Tetragonal WTeO6 from first principles

This crystal was derived from WMoO6 (P4/n; itself made from WO3 by substitution) by replacing Mo by Te.

Structure relaxed by PBE in the program VASP. Also run on that structure: the hybrid PBE0@PBE (GPAW). Relaxed separately: the machine-learned potential PET-OMat-S.

Computing times, on virtual CPUs of a shared server
Method | k-points | One run
PBE (VASP) | 5×5×3 | not given
PBE0@PBE (GPAW) | 3×3×2 | 2.9 min on 4 CPUs
PET-OMat-S | n/a | under 1 s on 1 CPU
One run is the wall time to compute the 16-atom cell from scratch, at fixed geometry with those k-points, plus any analysis of its bands, orbitals and charges, which differs between methods.

A machine-learned potential finds that this structure, once disturbed, distorts and gains at least 20 meV per atom. The PBE0@PBE k-mesh misses a band edge, which was reached by a step of 0.71 eV along the PBE bands. Spin-orbit coupling is left out of the properties listed below, though the crystal holds Te and W.

The crystal is tetragonal (I4/m). Its 16-atom cell in fractional coordinates:
a, b, c = 5.317, 5.317, 7.642 Å; α, β, γ = 90°, 90°, 90°
O 0.2987 0.2993 0.75
O 0.7987 0.7993 0.25
O 0.2993 0.7013 0.25
O 0.2013 0.2007 0.25
O 0.7993 0.2013 0.75
O 0.7013 0.7007 0.75
O 0.2007 0.7987 0.75
O 0.7007 0.2987 0.25
O 0 0.5 0.9993
O 0.5 0 0.4993
O 0 0.5 0.5007
O 0.5 0 0.0007
Te 0 0.5 0.25
Te 0.5 0 0.75
W 0 0.5 0.75
W 0.5 0 0.25

Property | Method and value
Band gap (eV) | PBE gives 0.99, PBE0@PBE gives 3.37
Formation energy (eV/atom) | PBE gives −1.444
Volume per atom (Å³) | PBE gives 13.50, PET-OMat-S gives 13.57
Harmonic-mean electron mass (m_e) | PBE gives 0.318

In PBE the valence edge is mainly O p; the conduction edge is mainly W d and Te s. Local-orbital PBE in the program CP2K disagrees on the band gap, giving 0.00 eV.

At 0 K, PET-OMat-S finds it unstable, with imaginary vibration at the zone centre (down to 84i cm⁻¹).